Relaxed structures: YSc5N6

One point defect at a time was put into YSc5N6: N vacancy (site 2 of 3); N vacancy (site 3 of 3); Li interstitial. The perfect cell has 36 atoms. Its lattice was held, and the atoms relaxed.

A neutral N vacancy (site 2 of 3) in YSc5N6 (P-3m1), 36-atom cell, relaxed in r2SCAN (VASP):
{"group": "P31m", "cell": {"a": 5.606, "c": 15.856}, "sites": [["N", "1a", 0, 0, 0.7443], ["N", "2b", "1/3", "2/3", 0.2555], ["N", "2b", "1/3", "2/3", 0.7444], ["N", "3c", 0, 0.3324, 0.4168], ["N", "3c", 0, 0.3331, 0.908], ["N", "3c", 0, 0.6662, 0.5807], ["N", "3c", 0, 0.6666, 0.0936], ["Sc", "1a", 0, 0, 0.5005], ["Sc", "2b", "1/3", "2/3", 0.5034], ["Sc", "3c", 0, 0.3329, 0.6643], ["Sc", "3c", 0, 0.3493, 0.1702], ["Sc", "3c", 0, 0.6505, 0.3404], ["Sc", "3c", 0, 0.6669, 0.8259], ["Y", "1a", 0, 0, 0.9995], ["Y", "2b", "1/3", "2/3", 0.9969]]}

A neutral N vacancy (site 3 of 3) in YSc5N6 (P-3m1), 36-atom cell, relaxed in r2SCAN (VASP):
{"group": "P31m", "cell": {"a": 5.606, "c": 15.856}, "sites": [["N", "1a", 0, 0, 0.9075], ["N", "2b", "1/3", "2/3", 0.4185], ["N", "2b", "1/3", "2/3", 0.9076], ["N", "3c", 0, 0.3324, 0.5799], ["N", "3c", 0, 0.3338, 0.0929], ["N", "3c", 0, 0.6662, 0.7438], ["N", "3c", 0, 0.6675, 0.257], ["Sc", "1a", 0, 0, 0.1733], ["Sc", "1a", 0, 0, 0.6636], ["Sc", "2b", "1/3", "2/3", 0.1705], ["Sc", "2b", "1/3", "2/3", 0.6665], ["Sc", "3c", 0, 0.3329, 0.8273], ["Sc", "3c", 0, 0.3493, 0.3332], ["Sc", "3c", 0, 0.6506, 0.5036], ["Y", "3c", 0, 0.6669, 0.9993]]}

A neutral Li interstitial in YSc5N6 (P-3m1), 36-atom cell, relaxed in r2SCAN (VASP):
{"group": "P31m", "cell": {"a": 5.606, "c": 15.856}, "sites": [["Li", "1a", 0, 0, 0.7914], ["N", "1a", 0, 0, 0.421], ["N", "1a", 0, 0, 0.9115], ["N", "2b", "1/3", "2/3", 0.4212], ["N", "2b", "1/3", "2/3", 0.9125], ["N", "3c", 0, 0.3338, 0.0958], ["N", "3c", 0, 0.3343, 0.5839], ["N", "3c", 0, 0.6668, 0.2585], ["N", "3c", 0, 0.6742, 0.7492], ["Sc", "1a", 0, 0, 0.1782], ["Sc", "1a", 0, 0, 0.6532], ["Sc", "2b", "1/3", "2/3", 0.1777], ["Sc", "2b", "1/3", "2/3", 0.6653], ["Sc", "3c", 0, 0.3327, 0.3387], ["Sc", "3c", 0, 0.3695, 0.8339], ["Sc", "3c", 0, 0.6639, 0.4997], ["Y", "3c", 0, 0.6707, 0.0067]]}

A neutral Li interstitial in YSc5N6 (P-3m1), 36-atom cell, relaxed in PBEsol (Quantum ESPRESSO):
{"group": "P31m", "cell": {"a": 5.551, "c": 15.704}, "sites": [["Li", "1a", 0, 0, 0.7903], ["N", "1a", 0, 0, 0.421], ["N", "1a", 0, 0, 0.9109], ["N", "2b", "1/3", "2/3", 0.4213], ["N", "2b", "1/3", "2/3", 0.9123], ["N", "3c", 0, 0.3339, 0.0966], ["N", "3c", 0, 0.3345, 0.5836], ["N", "3c", 0, 0.6668, 0.2588], ["N", "3c", 0, 0.6738, 0.7488], ["Sc", "1a", 0, 0, 0.1785], ["Sc", "1a", 0, 0, 0.6527], ["Sc", "2b", "1/3", "2/3", 0.1781], ["Sc", "2b", "1/3", "2/3", 0.6651], ["Sc", "3c", 0, 0.3327, 0.3389], ["Sc", "3c", 0, 0.3687, 0.8337], ["Sc", "3c", 0, 0.664, 0.4997], ["Y", "3c", 0, 0.6705, 0.0069]]}
